Relaxed structures: MgMnBi2S4Br2

One point defect at a time was put into MgMnBi2S4Br2: Br-on-S antisite (3-fold site); Br vacancy. The perfect cell has 30 atoms. Its lattice was held, and the atoms relaxed.

MgMnBi2S4Br2 (C2/m), spin-polarized, not the ground state, relaxed in r2SCAN:
{"group": "C2/m", "cell": {"a": 12.733, "b": 3.93, "c": 9.573, "beta": 91.5}, "sites": [["Bi", "4i", 0.2129, 0.5, 0.3041], ["Br", "4i", 0.1336, 0.5, 0.9372], ["Mg", "2a", 0, 0, 0], ["Mn", "2c", 0, 0, 0.5], ["S", "4i", 0.0717, 0, 0.257], ["S", "4i", 0.1372, 0.5, 0.5533]]}

A neutral Br-on-S antisite (3-fold site) in MgMnBi2S4Br2 (C2/m), 30-atom cell, spin-polarized, not the ground state, relaxed in r2SCAN:
30
Lattice="6.3664 -5.8946 0.0042 -6.3664 -5.8946 -0.0042 0.2571 0 -9.5691" pbc="T T T"
Mg 6.587 -5.895 -9.554
Br -1.491 -9.813 -8.967
Br -1.466 -5.895 -9.03
Br -1.491 -1.976 -8.967
S 1.102 -7.856 -7.099
S -5.295 -5.895 -7.12
S 1.102 -3.934 -7.099
Bi -3.539 -7.902 -6.743
Bi -3.539 -3.887 -6.743
Bi 2.926 -5.895 -6.611
Br -1.358 -5.895 -5.62
S -1.602 -9.826 -5.293
S -1.602 -1.963 -5.293
Mn 6.493 -5.895 -4.769
Mn 0.236 -7.964 -4.709
Mn 0.236 -3.825 -4.709
S 1.889 -9.856 -4.286
S 1.889 -1.933 -4.286
S 1.873 -5.895 -4.247
Bi 3.754 -7.874 -2.893
Bi 3.754 -3.915 -2.893
Bi -2.778 -5.895 -2.709
S -0.881 -7.824 -2.475
S -0.881 -3.965 -2.475
S 5.53 -5.895 -2.441
Br 1.715 -5.895 -0.599
Br 1.674 -9.788 -0.533
Br 1.674 -2.001 -0.533
Mg -0.025 -7.838 -0.023
Mg -0.025 -3.951 -0.023

A neutral Br-on-S antisite (3-fold site) in MgMnBi2S4Br2 (C2/m), 30-atom cell, spin-polarized, not the ground state, relaxed in PBEsol:
30
Lattice="6.2392 -5.8385 0.0173 -6.2392 -5.8385 -0.0173 0.2321 0 -9.3748" pbc="T T T"
Br -1.532 -5.838 -8.851
Br -1.513 -9.715 -8.801
Br -1.513 -1.962 -8.801
S -5.219 -5.838 -6.974
S 1.033 -7.768 -6.926
S 1.033 -3.909 -6.926
Bi -3.431 -7.839 -6.649
Bi -3.431 -3.838 -6.649
Bi 2.932 -5.838 -6.499
Br -1.444 -5.838 -5.38
S -1.559 -9.723 -5.216
S -1.559 -1.954 -5.216
Mn 6.345 -5.838 -4.664
Mn 0.246 -7.95 -4.606
Mn 0.246 -3.727 -4.606
S 1.843 -9.799 -4.174
S 1.843 -1.878 -4.174
S 1.806 -5.838 -4.149
Bi 3.581 -7.788 -2.83
Bi 3.581 -3.889 -2.83
Bi -2.707 -5.838 -2.616
S -0.831 -7.759 -2.45
S -0.831 -3.918 -2.45
S 5.407 -5.838 -2.411
Br 1.718 -5.838 -0.568
Br 1.701 -9.719 -0.548
Br 1.701 -1.958 -0.548
Mg -0.015 -7.773 -0.016
Mg 6.196 -5.838 0.018
Mg -0.015 -3.904 -0.016

A neutral Br vacancy in MgMnBi2S4Br2 (C2/m), 30-atom cell, spin-polarized, not the ground state, relaxed in r2SCAN:
29
Lattice="6.3664 -5.8946 0.0042 -6.3664 -5.8946 -0.0042 0.2571 0 -9.5691" pbc="T T T"
Mg -6.081 -5.895 -9.55
Br -1.433 -9.846 -8.99
Br -1.433 -1.944 -8.99
S 1.033 -7.871 -7.141
S -5.263 -5.895 -7.079
S 1.033 -3.918 -7.141
Bi -3.43 -7.811 -6.689
Bi 2.755 -5.895 -6.673
Bi -3.43 -3.978 -6.689
S -1.646 -5.895 -5.422
S -1.597 -9.816 -5.291
S -1.597 -1.973 -5.291
Mn 0.11 -7.881 -4.767
Mn 6.477 -5.895 -4.758
Mn 0.11 -3.908 -4.767
S 1.785 -5.895 -4.282
S 1.865 -9.842 -4.226
S 1.865 -1.947 -4.226
Bi -2.795 -5.895 -3.009
Bi 3.762 -7.875 -2.91
Bi 3.762 -3.914 -2.91
S -0.881 -7.845 -2.414
S 5.544 -5.895 -2.433
S -0.881 -3.945 -2.414
Br 1.889 -9.931 -0.525
Br 1.514 -5.895 -0.539
Br 1.889 -1.858 -0.525
Mg 0.153 -8.095 -0.065
Mg 0.153 -3.695 -0.065

A neutral Br vacancy in MgMnBi2S4Br2 (C2/m), 30-atom cell, spin-polarized, not the ground state, relaxed in PBEsol:
29
Lattice="6.2392 -5.8385 0.0173 -6.2392 -5.8385 -0.0173 0.2321 0 -9.3748" pbc="T T T"
Mg -5.989 -5.838 -9.368
Br -1.469 -9.744 -8.808
Br -1.469 -1.933 -8.808
S 0.994 -7.787 -6.972
S 0.994 -3.89 -6.972
S -5.198 -5.838 -6.922
Bi -3.345 -7.766 -6.562
Bi -3.345 -3.911 -6.562
Bi 2.806 -5.838 -6.527
S -1.581 -5.838 -5.312
S -1.571 -9.729 -5.212
S -1.571 -1.948 -5.212
Mn 0.096 -7.806 -4.672
Mn 0.096 -3.871 -4.672
Mn 6.323 -5.838 -4.647
S 1.744 -5.838 -4.159
S 1.771 -9.717 -4.134
S 1.771 -1.96 -4.134
Bi -2.763 -5.838 -2.938
Bi 3.586 -7.791 -2.831
Bi 3.586 -3.886 -2.831
S -0.858 -7.764 -2.394
S 5.425 -5.838 -2.393
S -0.858 -3.913 -2.394
Br 1.903 -9.852 -0.517
Br 1.564 -5.838 -0.533
Br 1.903 -1.825 -0.517
Mg 0.157 -8.008 -0.068
Mg 0.157 -3.669 -0.068
